Computed properties of Mg3AgZn2 (P4/mmm)

Mg3AgZn2 was modelled from Mg3PdZn2 (P4/mmm) by replacing Pd by Ag.

Method
r2SCAN: meta-GGA DFT, gave the structure
PBEsol: plane-wave DFT, relaxed for itself

Computing times, on virtual CPUs of a shared AMD EPYC server
Method | k-points | One run
r2SCAN | 12×12×4 | 40 s on 1 CPU
PBEsol | 12×12×4 | 20 s on 1 CPU
r2SCAN+D3(BJ)+SOC | 12×12×4 | 66 s on 1 CPU
HSE06 | 10×10×3 | 32 s on 4 CPUs
HSE12+SOC | 10×10×3 | 81 s on 12 CPUs
One run is the wall time to compute the 6-atom cell from scratch, at fixed geometry with those k-points, plus any analysis of its bands, orbitals and charges, which differs between methods.

The plasma energy is the unscreened one, from the bands' slopes on the Fermi surface, which was sampled on a fine grid of its own, and not on the k-mesh. It is not the plasmon's energy, which is shifted by transitions between bands. Among metals that have been measured, Drude fits to optical data mostly come within 10% of such values for simple and noble metals. They are up to about 40% lower for transition metals and their compounds, and lower still for strongly correlated ones. The mean over directions is a root mean square. The product ρλ of resistivity and mean free path follows from the Fermi surface alone, which was sampled on a fine grid of its own, and not on the k-mesh. It assumes one mean free path λ for all electrons, and gives neither ρ nor λ by itself. The smaller it is, the less resistivity a thin film's or wire's surfaces add. As a guide to real films it is rough: among metals that have been measured, fits to resistivity against thickness match it for some, and are larger for most, at times tenfold. The mean over directions is a harmonic one.

Structure
The crystal is tetragonal (P4/mmm). Its primitive cell in fractional coordinates:
a, b, c = 3.322, 3.322, 9.547 Å; α, β, γ = 90°, 90°, 90°
Mg 0 0 0
Mg 0 0 0.33
Mg 0 0 0.67
Zn 0.5 0.5 0.1629
Zn 0.5 0.5 0.8371
Ag 0.5 0.5 0.5

Stability
At 0 K, PBEsol finds an imaginary vibration in a supercell of 192 atoms, which may only come from too few k-points.

Properties
Property | Method and value
Formation energy (eV/atom) | r2SCAN gives −0.114, PBEsol gives −0.121
Volume per atom (Å³) | r2SCAN gives 17.56, PBEsol gives 17.40
Drude plasma energy (mean over directions), in eV | r2SCAN gives 7.65, PBEsol gives 7.66
Resistivity times mean free path, ρλ (mean over directions), in 10⁻¹⁶ Ω m² | r2SCAN gives 10.7, PBEsol gives 10.3

It has no band gap in r2SCAN. It has none in HSE06 or HSE12+SOC either.